ZnSnSeTe (I-4m2)

This crystal was derived from Pb2SeTe (I41/amd; itself made from PbTe by substitution) by replacing 50% of the Pb by Sn in an ordered pattern, then replacing Pb by Zn.

The geometry is from PBEsol (VASP, 500 eV cutoff) under symmetry constraints. Values from the machine-learned potential MACE-MPA-0 follow a separate relaxation.

Computing times, on virtual CPUs of a shared Intel Xeon server
Method | k-points | One run
PBEsol (VASP) | 8×8×8 | 53 s on 8 CPUs
r2SCAN (VASP) | 8×8×8 | 13 min on 4 CPUs
MACE-MPA-0 | n/a | under 1 s on 1 CPU
One run is the wall time to compute the 8-atom cell from scratch, at fixed geometry with those k-points, plus any analysis of its bands, orbitals and charges, which differs between methods.

A machine-learned potential finds that this structure, once disturbed, distorts and gains at least 108 meV per atom. The density of states is a broadened average over interpolated bands, and can be 20% or more from the value at the Fermi level itself.

data_ZnSnSeTe
_symmetry_space_group_name_H-M 'I-4m2'
_symmetry_Int_Tables_number 119
_cell_length_a 5.846
_cell_length_b 5.846
_cell_length_c 11.598
_cell_angle_alpha 90
_cell_angle_beta 90
_cell_angle_gamma 90
loop_
_atom_site_label
_atom_site_fract_x
_atom_site_fract_y
_atom_site_fract_z
Se1 0 0.5 0.25
Se2 0 0 0
Te1 0.5 0 0.25
Te2 0 0 0.5
Sn1 0 0.5 0.01
Zn1 0 0 0.2403

Property | Method and value
Formation energy (eV/atom) | PBEsol gives −0.241, MACE-MPA-0 gives −0.264
Volume per atom (Å³) | PBEsol gives 24.78, MACE-MPA-0 gives 26.16
Density of states at E_F (states/eV per atom) | PBEsol gives 0.28

It has no band gap in PBEsol.

At 0 K, MACE-MPA-0 finds it unstable, with imaginary vibration at the zone centre (down to 91i cm⁻¹).